Relaxed structures: In3Al5PAs7

One point defect at a time was put into In3Al5PAs7: Al vacancy (site 2 of 5); Al-on-As antisite (site 7 of 7); In vacancy (site 2 of 3). The perfect cell has 32 atoms. Its lattice was held, and the atoms relaxed.

In3Al5PAs7 (Pm), relaxed in r2SCAN+D4:
{"group": "Pm", "cell": {"a": 7.091, "b": 4.096, "c": 13.564, "beta": 99.94}, "sites": [["Al", "1a", 0.4994, 0, 0.5005], ["Al", "1b", 0.2547, 0.5, 0.2538], ["Al", "1b", 0.4999, 0.5, 0.9952], ["Al", "1b", 0.7406, 0.5, 0.7479], ["Al", "1b", 0.9993, 0.5, 0.5016], ["As", "1a", 0.1855, 0, 0.5555], ["As", "1a", 0.4252, 0, 0.3178], ["As", "1a", 0.6697, 0, 0.0559], ["As", "1a", 0.9205, 0, 0.8041], ["As", "1b", 0.208, 0.5, 0.0694], ["As", "1b", 0.684, 0.5, 0.5616], ["As", "1b", 0.9536, 0.5, 0.3183], ["In", "1a", 0.0012, 0, 0.9996], ["In", "1a", 0.258, 0, 0.7508], ["In", "1a", 0.7471, 0, 0.2507], ["P", "1b", 0.4533, 0.5, 0.8173]]}

A neutral Al vacancy (site 2 of 5) in In3Al5PAs7 (Pm), 32-atom cell, relaxed in r2SCAN:
31
Lattice="-7.1145 4.1091 -0.0065 -7.1145 -4.1091 -0.0065 4.7553 0 13.4084" pbc="T T T"
In -7.095 0 0.068
As -2.501 0 0.723
As -9.635 0 0.798
As -5.797 -2.087 0.968
As -5.797 2.087 0.968
In -2.482 0 3.338
Al -6.018 -2.071 3.449
Al -6.018 2.071 3.449
In -9.805 0 3.477
As -8.342 -2.014 4.209
As -4.927 0 4.238
As -8.342 2.014 4.209
As -12.27 0 4.589
Al -8.263 -2.067 6.648
Al -8.263 2.067 6.648
Al -4.739 0 6.674
As 0.206 0 7.161
As -7.094 0 7.405
As -3.437 -1.898 7.573
As -3.437 1.898 7.573
In 0.26 0 9.892
Al -3.509 -2.006 10.033
In -7.006 0 10.021
Al -3.509 2.006 10.033
As -9.527 0 10.759
As -2.273 0 10.829
P -5.743 -2.035 10.919
P -5.743 2.035 10.919
Al -5.914 -2.049 13.318
Al -5.914 2.049 13.318
In -9.476 0 13.381

A neutral Al vacancy (site 2 of 5) in In3Al5PAs7 (Pm), 32-atom cell, relaxed in PBEsol:
31
Lattice="-7.0949 4.1047 -0.0003 -7.0949 -4.1047 -0.0003 4.7305 0 13.3752" pbc="T T T"
In -7.076 0 0.048
As -2.486 0 0.725
As -9.605 0 0.809
As -5.778 -2.078 0.981
As -5.778 2.078 0.981
In -2.492 0 3.335
Al -5.998 -2.077 3.468
In -9.799 0 3.486
Al -5.998 2.077 3.468
As -8.33 -2.012 4.216
As -8.33 2.012 4.216
As -4.918 0 4.264
As -12.246 0 4.681
Al -8.261 -2.059 6.666
Al -4.67 0 6.711
Al -8.261 2.059 6.666
As 0.22 0 7.124
As -7.052 0 7.384
As -3.493 -2.04 7.516
As -3.493 2.04 7.516
In 0.266 0 9.848
Al -3.507 -2.019 9.984
In -6.991 0 9.992
Al -3.507 2.019 9.984
As -9.498 0 10.756
As -2.269 0 10.765
P -5.734 -2.033 10.888
P -5.734 2.033 10.888
Al -5.908 -2.048 13.282
Al -5.908 2.048 13.282
In -9.451 0 13.367

A neutral Al vacancy (site 2 of 5) in In3Al5PAs7 (Pm), 32-atom cell, relaxed in r2SCAN+D4:
31
Lattice="-7.0908 4.0957 -0.0061 -7.0908 -4.0957 -0.0061 4.7387 0 13.3642" pbc="T T T"
In -7.07 0 0.066
As -2.492 0 0.717
As -9.606 0 0.8
As -5.775 -2.08 0.977
As -5.775 2.08 0.977
In -2.486 0 3.323
Al -6.013 -2.057 3.448
Al -6.013 2.057 3.448
In -9.799 0 3.476
As -8.331 -2.004 4.196
As -4.916 0 4.238
As -8.331 2.004 4.196
As -12.267 0 4.612
Al -8.237 -2.058 6.628
Al -8.237 2.058 6.628
Al -4.704 0 6.668
As 0.231 0 7.097
As -7.061 0 7.377
As -3.434 -1.93 7.538
As -3.434 1.93 7.538
In 0.284 0 9.841
Al -3.486 -2.001 9.993
In -6.979 0 9.984
Al -3.486 2.001 9.993
As -9.489 0 10.729
As -2.248 0 10.781
P -5.714 -2.026 10.88
P -5.714 2.026 10.88
Al -5.896 -2.043 13.272
In -9.44 0 13.342
Al -5.896 2.043 13.272

A neutral Al-on-As antisite (site 7 of 7) in In3Al5PAs7 (Pm), 32-atom cell, relaxed in r2SCAN:
32
Lattice="-7.1145 4.1091 -0.0065 -7.1145 -4.1091 -0.0065 4.7553 0 13.4084" pbc="T T T"
In -14.21 0 -0.014
As -9.589 0 0.704
As -2.473 0 0.751
As -5.79 -2.057 0.934
As -5.79 2.057 0.934
In -9.582 0 3.274
Al -5.929 -2.044 3.397
In -2.404 0 3.354
Al -5.929 2.044 3.397
As -8.244 -2.013 4.209
As -8.244 2.013 4.209
As -12.008 0 4.283
As -4.853 0 4.253
Al -8.391 -1.979 6.634
Al -8.391 1.979 6.634
Al -11.771 0 6.723
Al -4.781 0 6.692
As -7.127 0 7.459
Al -0.085 0 7.459
As -3.608 -2.032 7.56
As -3.608 2.032 7.56
In 0.237 0 10.028
Al -3.565 -2.028 10.071
In -7.019 0 10.087
Al -3.565 2.028 10.071
As -9.55 0 10.775
As -2.35 0 10.773
P -5.764 -2.03 10.993
P -5.764 2.03 10.993
Al -5.894 -2.054 13.347
Al -5.894 2.054 13.347
In -2.329 0 13.39

A neutral Al-on-As antisite (site 7 of 7) in In3Al5PAs7 (Pm), 32-atom cell, relaxed in PBEsol:
32
Lattice="-7.0949 4.1047 -0.0003 -7.0949 -4.1047 -0.0003 4.7305 0 13.3752" pbc="T T T"
In -14.169 0 -0.001
As -9.562 0 0.698
As -2.463 0 0.755
As -5.777 -2.055 0.937
As -5.777 2.055 0.937
In -9.583 0 3.262
Al -5.92 -2.043 3.398
In -2.398 0 3.354
Al -5.92 2.043 3.398
As -8.236 -2 4.204
As -4.841 0 4.246
As -8.236 2 4.204
As -11.988 0 4.298
Al -8.382 -1.966 6.629
Al -8.382 1.966 6.629
Al -11.756 0 6.74
Al -4.77 0 6.682
Al -0.109 0 7.421
As -7.112 0 7.458
As -3.607 -2.028 7.557
As -3.607 2.028 7.557
In 0.25 0 9.985
Al -3.553 -2.02 10.061
In -7 0 10.076
Al -3.553 2.02 10.061
As -9.524 0 10.764
As -2.322 0 10.751
P -5.754 -2.03 10.967
P -5.754 2.03 10.967
Al -5.891 -2.056 13.318
Al -5.891 2.056 13.318
In -2.332 0 13.362

A neutral Al-on-As antisite (site 7 of 7) in In3Al5PAs7 (Pm), 32-atom cell, relaxed in r2SCAN+D4:
32
Lattice="-7.0908 4.0957 -0.0061 -7.0908 -4.0957 -0.0061 4.7387 0 13.3642" pbc="T T T"
In -14.162 0 -0.013
As -9.555 0 0.7
As -2.464 0 0.749
As -5.769 -2.051 0.934
As -5.769 2.051 0.934
In -9.559 0 3.263
In -2.397 0 3.344
Al -5.911 -2.038 3.388
Al -5.911 2.038 3.388
As -8.219 -2.005 4.195
As -4.838 0 4.241
As -8.219 2.005 4.195
As -11.973 0 4.276
Al -8.368 -1.971 6.613
Al -8.368 1.971 6.613
Al -11.737 0 6.71
Al -4.766 0 6.672
As -7.106 0 7.434
Al -0.093 0 7.428
As -3.599 -2.025 7.538
As -3.599 2.025 7.538
Al -3.548 -2.02 10.038
In 0.246 0 9.989
Al -3.548 2.02 10.038
In -6.995 0 10.053
As -9.517 0 10.74
As -2.333 0 10.735
P -5.741 -2.023 10.956
P -5.741 2.023 10.956
Al -5.875 -2.048 13.303
In -2.319 0 13.345
Al -5.875 2.048 13.303

A neutral In vacancy (site 2 of 3) in In3Al5PAs7 (Pm), 32-atom cell, spin-polarized, relaxed in r2SCAN:
31
Lattice="-7.1145 4.1091 -0.0065 -7.1145 -4.1091 -0.0065 4.7553 0 13.4084" pbc="T T T"
In -7.176 0 0.047
In -0.001 0 0.003
As -2.483 0 0.777
As -5.815 -2.042 0.912
As -9.644 0 0.863
As -5.815 2.042 0.912
Al -5.893 -2.014 3.376
In -2.295 0 3.393
Al -5.893 2.014 3.376
As -8.228 -1.871 4.196
As -11.985 0 4.201
As -4.772 0 4.249
As -8.228 1.871 4.196
Al -8.286 -2.026 6.66
Al -11.834 0 6.659
Al -4.723 0 6.7
Al -8.286 2.026 6.66
As 0.01 0 7.419
As -3.555 -2.059 7.517
As -7.08 0 7.454
As -3.555 2.059 7.517
Al -3.615 -2.061 10.023
Al -3.615 2.061 10.023
In -7.044 0 10.074
In 0.046 0 10.066
As -9.575 0 10.774
As -2.491 0 10.804
P -5.818 -2.057 10.97
P -5.818 2.057 10.97
Al -5.908 -2.052 13.373
Al -5.908 2.052 13.373

A neutral In vacancy (site 2 of 3) in In3Al5PAs7 (Pm), 32-atom cell, spin-polarized, relaxed in PBEsol (doubtful):
31
Lattice="-7.0949 4.1047 -0.0003 -7.0949 -4.1047 -0.0003 4.7305 0 13.3752" pbc="T T T"
In -0.038 0 0.009
In -7.318 0 0.087
As -2.515 0 0.783
As -5.832 -2.011 0.898
As -5.832 2.011 0.898
As -9.711 0 1.158
Al -5.875 -2.022 3.371
In -2.242 0 3.397
Al -5.875 2.022 3.371
As -11.839 0 4.121
As -8.224 -1.803 4.157
As -4.735 0 4.224
As -8.224 1.803 4.157
Al -8.247 -2.029 6.628
Al -11.761 0 6.606
Al -8.247 2.029 6.628
Al -4.695 0 6.675
As -7.049 0 7.434
As 0.041 0 7.387
As -3.527 -2.056 7.492
As -3.527 2.056 7.492
Al -3.616 -2.055 9.996
In 0.038 0 10.049
Al -3.616 2.055 9.996
In -7.029 0 10.051
As -9.554 0 10.76
As -2.496 0 10.806
P -5.812 -2.051 10.955
P -5.812 2.051 10.955
Al -5.903 -1.994 13.36
Al -5.903 1.994 13.36

A neutral In vacancy (site 2 of 3) in In3Al5PAs7 (Pm), 32-atom cell, spin-polarized, relaxed in r2SCAN+D4:
31
Lattice="-7.0908 4.0957 -0.0061 -7.0908 -4.0957 -0.0061 4.7387 0 13.3642" pbc="T T T"
In 0.002 0 0.003
In -7.162 0 0.052
As -2.472 0 0.776
As -5.798 -2.032 0.909
As -9.617 0 0.895
As -5.798 2.032 0.909
Al -5.873 -2.01 3.365
In -2.284 0 3.384
Al -5.873 2.01 3.365
As -8.211 -1.846 4.172
As -11.918 0 4.174
As -4.756 0 4.235
As -8.211 1.846 4.172
Al -8.262 -2.016 6.634
Al -11.792 0 6.629
Al -8.262 2.016 6.634
Al -4.707 0 6.678
As -7.057 0 7.43
As 0.009 0 7.387
As -3.544 -2.053 7.492
As -3.544 2.053 7.492
Al -3.603 -2.054 9.99
In -7.02 0 10.042
In 0.046 0 10.033
Al -3.603 2.054 9.99
As -9.544 0 10.738
As -2.483 0 10.769
P -5.798 -2.049 10.939
P -5.798 2.049 10.939
Al -5.888 -2.044 13.337
Al -5.888 2.044 13.337
